Crystal record: Ca4Fe2O7 (Cmce)

The starting structure is that of Ca4Mn2O7 (Cmce), with Mn replaced by Fe.

VASP relaxed the atoms and the lattice in PBE+U, with PBE PAW potentials (O, Ca_pv, Fe_pv), a 520 eV cutoff, Gaussian smearing of 0.05 eV, U = 5.3 eV on Fe d and 5×5×2 k-points along the computed cell's own vectors. r2SCAN was run once at that geometry, with no U, from the same starting spins. The spins are collinear and spin–orbit coupling is left out, so no moment has an orbital part. An atom's moment is the part within a sphere round it, so the atoms' moments needn't add up to the cell's. In a test, such moments on V to Ni lay typically 0.2 to 0.4 μB from measured ordered moments. In a test, a search of spin orders like the one below ended with antiparallel spins for three in four known antiferromagnets, and with parallel ones for seven in eight ferromagnets.

Computing times, on virtual CPUs of a shared server
Method | k-points | Work | Runs | Total CPU time
PBE+U (VASP) | 5×5×2 | 1 cell of 26 atoms, relaxed | 6 | 4.7 h
r2SCAN (VASP) | 5×5×2 | 1 cell of 26 atoms, fixed geometry | 1 | 94 min
A total includes any relaxation, mostly from another method's geometry, and further runs for band edges, spin states, other properties or references, whose cells and meshes can differ.

The PBE+U formation energy is against the pure elements, each relaxed by the same method but with no U on Fe. It includes the fitted corrections of Wang et al. (2021) that the Materials Project uses: −0.687 eV for each O and −2.256 eV for each Fe. In a test on known compounds, such values lay typically 0.05 eV per atom from measured enthalpies, and over 0.18 in one case of ten. It doesn't show whether the crystal is stable against other compounds.

Net spin moment of the 26-atom cell: PBE+U gives 0.00 μB, r2SCAN gives 0.00 μB
Formation energy: PBE+U gives −2.689 eV/atom
Volume: PBE+U gives 12.98 Å³ per atom

In PBE+U the state given has antiparallel spins that cancel, and a gap at the computed k-points. Its spins started with sizes of 5 μB on Fe. The crystal was first relaxed from a start with parallel spins, and two other patterns of signs were then tried at that geometry. The lower lay 169 meV per atom of Fe below the first state, so it was relaxed in its turn and is the one given. The first had parallel spins, with a net moment of 20.00 μB for this cell. An order that wasn't tried may lie lower. The relaxation kept the symmetry of the atoms and their starting spins. Any distortions of under 0.02 Å were then averaged out.

The crystal is orthorhombic (Cmce). Its 26-atom cell in fractional coordinates:
a, b, c = 6.923, 6.923, 9.97 Å; α, β, γ = 90°, 90°, 44.95°
O 0.5 0.5 0
O 0 0 0.5
O 0.9049 0.0951 0.8115
O 0.4049 0.5951 0.6885
O 0.5951 0.4049 0.3115
O 0.0951 0.9049 0.1885
O 0.0968 0.5777 0.3767
O 0.9223 0.4032 0.1233
O 0.4032 0.9223 0.8767
O 0.5777 0.0968 0.6233
O 0.9032 0.4223 0.6233
O 0.0777 0.5968 0.8767
O 0.4223 0.9032 0.3767
O 0.5968 0.0777 0.1233
Ca 0.9296 0.383 0.379
Ca 0.117 0.5704 0.121
Ca 0.5704 0.117 0.879
Ca 0.383 0.9296 0.621
Ca 0.617 0.0704 0.379
Ca 0.4296 0.883 0.121
Ca 0.883 0.4296 0.879
Ca 0.0704 0.617 0.621
Fe 0.7477 0.2523 0.1385
Fe 0.7523 0.2477 0.6385
Fe 0.2477 0.7523 0.3615
Fe 0.2523 0.7477 0.8615

Spin moments in μB, in the same order of atoms:
PBE+U: 0.00 0.00 0.03 −0.03 0.03 −0.03 −0.09 0.09 −0.09 0.09 0.09 −0.09 −0.09 0.09 −0.01 0.01 −0.01 0.01 −0.01 0.01 −0.01 0.01 4.15 4.15 −4.15 −4.15
r2SCAN: 0.00 0.00 0.05 −0.05 0.05 −0.05 −0.11 0.11 −0.11 0.11 0.11 −0.11 −0.11 0.11 −0.01 0.01 −0.01 0.01 −0.01 0.01 −0.01 0.01 3.90 3.90 −3.90 −3.90